Relaxed structures: PdAu3Al

Films of PdAu3Al were cut with (001) or (110) faces. Each has the bulk's composition, and bare surfaces. Indices refer to the conventional cell of the ordered crystal (C2/m). The in-plane lattice was held at the bulk's, and all atoms relaxed.

The (001) surface of PdAu3Al (C2/m), 18.4 Å film, relaxed in r2SCAN:
20
Lattice="2.938 0 0 -1.469 6.0189 0 0 0 30.6176" pbc="T T F"
Au 1.469 1.942 6.578
Pd 1.469 5.807 7.601
Au 0 3.54 8.481
Al 1.469 1.232 9.037
Au 1.469 5.234 10.334
Au 0 2.162 11.025
Al 1.469 0.163 12.352
Au 1.469 3.936 12.848
Pd 0 1.627 13.794
Au 0 5.516 14.928
Au 1.469 3.201 15.69
Pd 0 1.071 16.824
Au 0 4.781 17.77
Al 1.469 2.536 18.265
Au 0 0.536 19.592
Au 0 3.483 20.283
Al 1.469 1.467 21.58
Au 1.469 5.177 22.136
Pd 0 2.91 23.016
Au 1.469 0.756 24.04

The (001) surface of PdAu3Al (C2/m), 18.4 Å film, relaxed in PBEsol:
20
Lattice="2.925 0 0 -1.4625 5.9404 0 0 0 30.6176" pbc="T T F"
Au 1.462 1.928 6.643
Pd 1.462 5.729 7.626
Au 0 3.5 8.501
Al 1.462 1.199 9.095
Au 1.462 5.14 10.359
Au 0 2.188 11.056
Al 1.462 0.199 12.347
Au 1.462 3.902 12.886
Pd 0 1.629 13.824
Au 0 5.442 14.911
Au 1.462 3.162 15.706
Pd 0 1.034 16.794
Au 0 4.701 17.731
Al 1.462 2.464 18.271
Au 0 0.475 19.561
Au 0 3.463 20.259
Al 1.462 1.464 21.523
Au 1.462 5.103 22.117
Pd 0 2.874 22.992
Au 1.462 0.735 23.974

The (110) surface of PdAu3Al (C2/m), 11.4 Å film, relaxed in r2SCAN:
40
Lattice="9.3679 -0.0245 0 -0.8726 6.1338 0 0 0 24.0096" pbc="T T F"
Al 6.343 0.284 6.662
Au 8.677 1.313 6.789
Au 2.061 2.434 7.17
Au 4.359 4.11 7.359
Pd 7.051 4.906 7.696
Au 4.06 0.609 7.857
Pd 0.472 5.973 7.973
Au 6.313 2.276 8.306
Au -0.221 3.36 8.637
Al 2.199 4.415 8.815
Al 5.363 5.782 9.368
Au 8.663 0.681 9.646
Au 2.102 1.753 9.956
Au 4.372 3.383 10.253
Pd 7.054 4.197 10.445
Pd 0.578 5.151 10.695
Au 3.229 6.044 10.882
Au 6.389 1.532 11.248
Au -0.236 2.639 11.58
Al 2.223 3.616 11.812
Al 5.409 5.054 12.198
Au 7.868 6.03 12.43
Au 2.115 1.003 12.761
Au 4.403 2.626 13.127
Pd 7.054 3.518 13.315
Pd 0.578 4.472 13.565
Au 3.26 5.286 13.757
Au 6.402 0.783 14.054
Au -0.159 1.855 14.364
Al 2.269 2.887 14.642
Al 5.433 4.254 15.194
Au 7.853 5.309 15.373
Au 2.191 0.259 15.703
Pd 7.16 2.696 16.036
Au 4.444 1.926 16.152
Pd 0.581 3.763 16.314
Au 3.273 4.559 16.65
Au 6.444 0.102 16.84
Au -0.173 1.222 17.221
Al 2.161 2.251 17.347

The (110) surface of PdAu3Al (C2/m), 11.4 Å film, relaxed in PBEsol:
40
Lattice="9.2999 -0.0001 0 -0.8505 6.0583 0 0 0 24.0096" pbc="T T F"
Al 6.283 0.296 6.665
Au 8.615 1.338 6.834
Au 2.034 2.423 7.182
Au 4.354 4.049 7.388
Pd 7.036 4.868 7.713
Au 4.034 0.654 7.916
Pd 0.474 5.912 7.995
Au 6.313 2.267 8.346
Au -0.196 3.322 8.681
Al 2.215 4.386 8.841
Al 5.326 5.714 9.369
Au 8.588 0.701 9.658
Au 2.071 1.75 9.949
Au 4.365 3.32 10.256
Pd 7.035 4.155 10.45
Pd 0.565 5.116 10.707
Au 3.212 6.009 10.897
Au 6.369 1.523 11.27
Au -0.202 2.605 11.587
Al 2.235 3.604 11.817
Al 5.363 4.981 12.192
Au 7.801 5.981 12.423
Au 2.081 1.004 12.74
Au 4.387 2.576 13.113
Pd 7.034 3.469 13.303
Pd 0.564 4.431 13.559
Au 3.234 5.265 13.753
Au 6.378 0.777 14.061
Au -0.138 1.826 14.352
Al 2.273 2.871 14.641
Al 5.383 4.2 15.168
Au 7.795 5.263 15.328
Au 2.137 0.26 15.663
Pd 7.125 2.673 16.015
Au 4.415 1.873 16.094
Pd 0.563 3.717 16.297
Au 3.245 4.537 16.622
Au 6.415 0.104 16.827
Au -0.166 1.189 17.176
Al 2.166 2.231 17.344
